Crystal record: Hf2Sn2S5O3 (Cm)

Hf2Sn2S5O3 was built from HfTiO4 (P-421m; itself made from TiO2 by substitution) by replacing Ti by Sn, then replacing 62.5% of the O by S in an ordered pattern.

Method
The geometry is from r2SCAN (VASP, 520 eV cutoff) under symmetry constraints. Single-point runs followed with the hybrid HSE06@PBE (GPAW). Values from PBE (VASP) follow a separate relaxation.

Computing times, on virtual CPUs of a shared server
Method | k-points | One run
r2SCAN (VASP) | 7×7×5 | not given
r2SCAN (GPAW) | 7×7×5 | 15 min on 8 CPUs
PBE (VASP) | 7×7×5 | not given
TPSS (VASP) | 7×7×5 | not given
HSE06@PBE (GPAW) | 4×4×3 | 8 min on 8 CPUs
One run is the wall time to compute the 12-atom cell from scratch, at fixed geometry with those k-points, plus any analysis of its bands, orbitals and charges, which differs between methods.

The formation energy's elemental references include the S8 molecule.

Structure
data_Hf2Sn2S5O3
_symmetry_space_group_name_H-M 'Cm'
_symmetry_Int_Tables_number 8
_cell_length_a 7.58
_cell_length_b 8.414
_cell_length_c 7.163
_cell_angle_alpha 90
_cell_angle_beta 93.39
_cell_angle_gamma 90
loop_
_atom_site_label
_atom_site_fract_x
_atom_site_fract_y
_atom_site_fract_z
S1 0.0208 0.3012 0.8585
O1 0.8083 0 0.138
S2 0.1909 0 0.1347
S3 0.0382 0.3017 0.3839
O2 0.8362 0 0.639
O3 0.182 0 0.5736
Sn1 0.5246 0 0.1195
Sn2 0.9512 0 0.8981
Hf1 0.4299 0 0.6079
Hf2 0.959 0 0.4043

Properties
Property | r2SCAN | HSE06@PBE | PBE
Band gap (eV) | 0.83 | 1.38 | 0.31
Formation energy (eV/atom) | −1.592 | n/a | −1.377
Volume per atom (Å³) | 19.00 | n/a | 19.81
Harmonic-mean electron mass (m_e) | 0.339 | n/a | 0.282

In r2SCAN the gap is direct; the valence edge is mainly S p.

Stability
At 0 K, the machine-learned potential SevenNet-l3i5 finds a vibration that is very soft or unstable.